Relaxed structures: CoSi

The crystal structure of CoSi was changed from P213 to CsCl type, C2/m or NiAs type. The composition was held, and the atoms and the lattice relaxed within each structure's symmetry.

CoSi (C2/m), relaxed in r2SCAN (VASP):
{"group": "C2/m", "cell": {"a": 8.134, "b": 2.758, "c": 3.89, "beta": 104.26}, "sites": [["Co", "4i", 0.1143, 0, 0.3032], ["Si", "4i", 0.1214, 0.5, 0.8142]]}

CoSi (C2/m), relaxed in PBEsol (VASP):
{"group": "C2/m", "cell": {"a": 8.136, "b": 2.77, "c": 3.885, "beta": 104.37}, "sites": [["Co", "4i", 0.1145, 0, 0.3031], ["Si", "4i", 0.1211, 0.5, 0.8131]]}

CoSi (C2/m), relaxed in LDA (Quantum ESPRESSO):
{"group": "C2/m", "cell": {"a": 8.06, "b": 2.746, "c": 3.851, "beta": 104.32}, "sites": [["Co", "4i", 0.1144, 0, 0.3029], ["Si", "4i", 0.121, 0.5, 0.8125]]}

CoSi (P63/mmc), unstable to distortion according to a learned potential, relaxed in r2SCAN (VASP):
{"group": "P6_3/mmc", "cell": {"a": 3.351, "c": 4.986}, "sites": [["Co", "2a", 0, 0, 0], ["Si", "2c", "1/3", "2/3", 0.25]]}

CoSi (P63/mmc), unstable to distortion according to a learned potential, relaxed in LDA (Quantum ESPRESSO):
{"group": "P6_3/mmc", "cell": {"a": 3.313, "c": 4.93}, "sites": [["Co", "2a", 0, 0, 0], ["Si", "2c", "1/3", "2/3", 0.25]]}
